Relaxed structures: HfNbMn2

In HfNbMn2, one Nb atom in 8 was replaced by Zr or W. All runs used one cell of 32 atoms, in which the atoms and the lattice relaxed.

Zr substituting for Nb in HfNbMn2 (P4/mmm), 1 in 8, spin-polarized, relaxed in r2SCAN:
{"group": "I4/mmm", "cell": {"a": 8.781, "c": 12.465}, "sites": [["Hf", "4d", 0, 0.5, 0.25], ["Hf", "4e", 0, 0, 0.2505], ["Hf", "8f", 0.25, 0.25, 0.25], ["Mn", "16n", 0, 0.2491, 0.3813], ["Mn", "16n", 0, 0.2546, 0.1205], ["Nb", "2b", 0, 0, 0.5], ["Nb", "4c", 0, 0.5, 0], ["Nb", "8h", 0.2492, 0.2492, 0.5], ["Zr", "2a", 0, 0, 0]]}

Zr substituting for Nb in HfNbMn2 (P4/mmm), 1 in 8, spin-polarized, relaxed in PBEsol:
{"group": "I4/mmm", "cell": {"a": 8.697, "c": 12.346}, "sites": [["Hf", "4d", 0, 0.5, 0.25], ["Hf", "4e", 0, 0, 0.2508], ["Hf", "8f", 0.25, 0.25, 0.25], ["Mn", "16n", 0, 0.2492, 0.3809], ["Mn", "16n", 0, 0.2542, 0.1206], ["Nb", "2b", 0, 0, 0.5], ["Nb", "4c", 0, 0.5, 0], ["Nb", "8h", 0.2488, 0.2488, 0.5], ["Zr", "2a", 0, 0, 0]]}

W substituting for Nb in HfNbMn2 (P4/mmm), 1 in 8, spin-polarized, relaxed in r2SCAN:
{"group": "I4/mmm", "cell": {"a": 8.731, "c": 12.411}, "sites": [["Hf", "4d", 0, 0.5, 0.25], ["Hf", "4e", 0, 0, 0.2493], ["Hf", "8f", 0.25, 0.25, 0.25], ["Mn", "16n", 0, 0.2469, 0.118], ["Mn", "16n", 0, 0.2505, 0.3809], ["Nb", "2b", 0, 0, 0.5], ["Nb", "4c", 0, 0.5, 0], ["Nb", "8h", 0.2491, 0.2491, 0], ["W", "2a", 0, 0, 0]]}

W substituting for Nb in HfNbMn2 (P4/mmm), 1 in 8, spin-polarized, relaxed in PBEsol:
{"group": "I4/mmm", "cell": {"a": 8.656, "c": 12.313}, "sites": [["Hf", "4d", 0, 0.5, 0.25], ["Hf", "4e", 0, 0, 0.2493], ["Hf", "8f", 0.25, 0.25, 0.25], ["Mn", "16n", 0, 0.2471, 0.1183], ["Mn", "16n", 0, 0.2506, 0.3806], ["Nb", "2b", 0, 0, 0.5], ["Nb", "4c", 0, 0.5, 0], ["Nb", "8h", 0.2491, 0.2491, 0], ["W", "2a", 0, 0, 0]]}
